Relaxed structures: Ba2CoAuN

Hydrostatic pressure was applied to Ba2CoAuN. The atoms and the lattice relaxed at each pressure.

Ba2CoAuN (P4/mmm), relaxed in SOGGA (VASP):
{"group": "P4/mmm", "cell": {"a": 5.625, "c": 3.498}, "sites": [["Au", "1c", 0.5, 0.5, 0], ["Ba", "2e", 0, 0.5, 0.5], ["Co", "1a", 0, 0, 0], ["N", "1b", 0, 0, 0.5]]}

Ba2CoAuN (P4/mmm), relaxed in r2SCAN+rVV10 (our DFT code):
{"group": "P4/mmm", "cell": {"a": 5.712, "c": 3.52}, "sites": [["Au", "1c", 0.5, 0.5, 0], ["Ba", "2e", 0, 0.5, 0.5], ["Co", "1a", 0, 0, 0], ["N", "1b", 0, 0, 0.5]]}

Ba2CoAuN (P4/mmm), relaxed in HSE06 (our DFT code):
{"group": "P4/mmm", "cell": {"a": 5.758, "c": 3.515}, "sites": [["Au", "1c", 0.5, 0.5, 0], ["Ba", "2e", 0, 0.5, 0.5], ["Co", "1a", 0, 0, 0], ["N", "1b", 0, 0, 0.5]]}

Ba2CoAuN (P4/mmm), relaxed in LDA (SIESTA):
{"group": "P4/mmm", "cell": {"a": 5.589, "c": 3.489}, "sites": [["Au", "1c", 0.5, 0.5, 0], ["Ba", "2e", 0, 0.5, 0.5], ["Co", "1a", 0, 0, 0], ["N", "1b", 0, 0, 0.5]]}

Ba2CoAuN (P4/mmm), at 1.5 GPa, relaxed in r2SCAN (our DFT code):
{"group": "P4/mmm", "cell": {"a": 5.701, "c": 3.518}, "sites": [["Au", "1c", 0.5, 0.5, 0], ["Ba", "2e", 0, 0.5, 0.5], ["Co", "1a", 0, 0, 0], ["N", "1b", 0, 0, 0.5]]}

Ba2CoAuN (P4/mmm), at 1.5 GPa, relaxed in PBEsol (our DFT code):
{"group": "P4/mmm", "cell": {"a": 5.607, "c": 3.498}, "sites": [["Au", "1c", 0.5, 0.5, 0], ["Ba", "2e", 0, 0.5, 0.5], ["Co", "1a", 0, 0, 0], ["N", "1b", 0, 0, 0.5]]}

Ba2CoAuN (P4/mmm), at 1.5 GPa, relaxed in SOGGA (VASP):
{"group": "P4/mmm", "cell": {"a": 5.576, "c": 3.486}, "sites": [["Au", "1c", 0.5, 0.5, 0], ["Ba", "2e", 0, 0.5, 0.5], ["Co", "1a", 0, 0, 0], ["N", "1b", 0, 0, 0.5]]}

Ba2CoAuN (P4/mmm), at 1.5 GPa, relaxed in r2SCAN+rVV10 (our DFT code):
{"group": "P4/mmm", "cell": {"a": 5.662, "c": 3.506}, "sites": [["Au", "1c", 0.5, 0.5, 0], ["Ba", "2e", 0, 0.5, 0.5], ["Co", "1a", 0, 0, 0], ["N", "1b", 0, 0, 0.5]]}

Ba2CoAuN (P4/mmm), at 1.5 GPa, relaxed in HSE06 (our DFT code):
{"group": "P4/mmm", "cell": {"a": 5.702, "c": 3.501}, "sites": [["Au", "1c", 0.5, 0.5, 0], ["Ba", "2e", 0, 0.5, 0.5], ["Co", "1a", 0, 0, 0], ["N", "1b", 0, 0, 0.5]]}

Ba2CoAuN (P4/mmm), at 1.5 GPa, relaxed in LDA (SIESTA):
{"group": "P4/mmm", "cell": {"a": 5.549, "c": 3.479}, "sites": [["Au", "1c", 0.5, 0.5, 0], ["Ba", "2e", 0, 0.5, 0.5], ["Co", "1a", 0, 0, 0], ["N", "1b", 0, 0, 0.5]]}

Ba2CoAuN (P4/mmm), at 3 GPa, relaxed in r2SCAN (our DFT code):
{"group": "P4/mmm", "cell": {"a": 5.653, "c": 3.504}, "sites": [["Au", "1c", 0.5, 0.5, 0], ["Ba", "2e", 0, 0.5, 0.5], ["Co", "1a", 0, 0, 0], ["N", "1b", 0, 0, 0.5]]}

Ba2CoAuN (P4/mmm), at 3 GPa, relaxed in PBEsol (our DFT code):
{"group": "P4/mmm", "cell": {"a": 5.562, "c": 3.486}, "sites": [["Au", "1c", 0.5, 0.5, 0], ["Ba", "2e", 0, 0.5, 0.5], ["Co", "1a", 0, 0, 0], ["N", "1b", 0, 0, 0.5]]}

Ba2CoAuN (P4/mmm), at 3 GPa, relaxed in SOGGA (VASP):
{"group": "P4/mmm", "cell": {"a": 5.531, "c": 3.474}, "sites": [["Au", "1c", 0.5, 0.5, 0], ["Ba", "2e", 0, 0.5, 0.5], ["Co", "1a", 0, 0, 0], ["N", "1b", 0, 0, 0.5]]}

Ba2CoAuN (P4/mmm), at 3 GPa, relaxed in r2SCAN+rVV10 (our DFT code):
{"group": "P4/mmm", "cell": {"a": 5.616, "c": 3.494}, "sites": [["Au", "1c", 0.5, 0.5, 0], ["Ba", "2e", 0, 0.5, 0.5], ["Co", "1a", 0, 0, 0], ["N", "1b", 0, 0, 0.5]]}

Ba2CoAuN (P4/mmm), at 3 GPa, relaxed in HSE06 (our DFT code):
{"group": "P4/mmm", "cell": {"a": 5.652, "c": 3.488}, "sites": [["Au", "1c", 0.5, 0.5, 0], ["Ba", "2e", 0, 0.5, 0.5], ["Co", "1a", 0, 0, 0], ["N", "1b", 0, 0, 0.5]]}

Ba2CoAuN (P4/mmm), at 3 GPa, relaxed in LDA (SIESTA):
{"group": "P4/mmm", "cell": {"a": 5.512, "c": 3.468}, "sites": [["Au", "1c", 0.5, 0.5, 0], ["Ba", "2e", 0, 0.5, 0.5], ["Co", "1a", 0, 0, 0], ["N", "1b", 0, 0, 0.5]]}

Ba2CoAuN (P4/mmm), at 4.5 GPa, relaxed in r2SCAN (our DFT code):
{"group": "P4/mmm", "cell": {"a": 5.61, "c": 3.492}, "sites": [["Au", "1c", 0.5, 0.5, 0], ["Ba", "2e", 0, 0.5, 0.5], ["Co", "1a", 0, 0, 0], ["N", "1b", 0, 0, 0.5]]}

Ba2CoAuN (P4/mmm), at 4.5 GPa, relaxed in PBEsol (our DFT code):
{"group": "P4/mmm", "cell": {"a": 5.521, "c": 3.474}, "sites": [["Au", "1c", 0.5, 0.5, 0], ["Ba", "2e", 0, 0.5, 0.5], ["Co", "1a", 0, 0, 0], ["N", "1b", 0, 0, 0.5]]}

Ba2CoAuN (P4/mmm), at 4.5 GPa, relaxed in SOGGA (VASP):
{"group": "P4/mmm", "cell": {"a": 5.491, "c": 3.462}, "sites": [["Au", "1c", 0.5, 0.5, 0], ["Ba", "2e", 0, 0.5, 0.5], ["Co", "1a", 0, 0, 0], ["N", "1b", 0, 0, 0.5]]}

Ba2CoAuN (P4/mmm), at 4.5 GPa, relaxed in r2SCAN+rVV10 (our DFT code):
{"group": "P4/mmm", "cell": {"a": 5.575, "c": 3.482}, "sites": [["Au", "1c", 0.5, 0.5, 0], ["Ba", "2e", 0, 0.5, 0.5], ["Co", "1a", 0, 0, 0], ["N", "1b", 0, 0, 0.5]]}

Ba2CoAuN (P4/mmm), at 4.5 GPa, relaxed in HSE06 (our DFT code):
{"group": "P4/mmm", "cell": {"a": 5.607, "c": 3.476}, "sites": [["Au", "1c", 0.5, 0.5, 0], ["Ba", "2e", 0, 0.5, 0.5], ["Co", "1a", 0, 0, 0], ["N", "1b", 0, 0, 0.5]]}

Ba2CoAuN (P4/mmm), at 4.5 GPa, relaxed in LDA (SIESTA):
{"group": "P4/mmm", "cell": {"a": 5.479, "c": 3.458}, "sites": [["Au", "1c", 0.5, 0.5, 0], ["Ba", "2e", 0, 0.5, 0.5], ["Co", "1a", 0, 0, 0], ["N", "1b", 0, 0, 0.5]]}
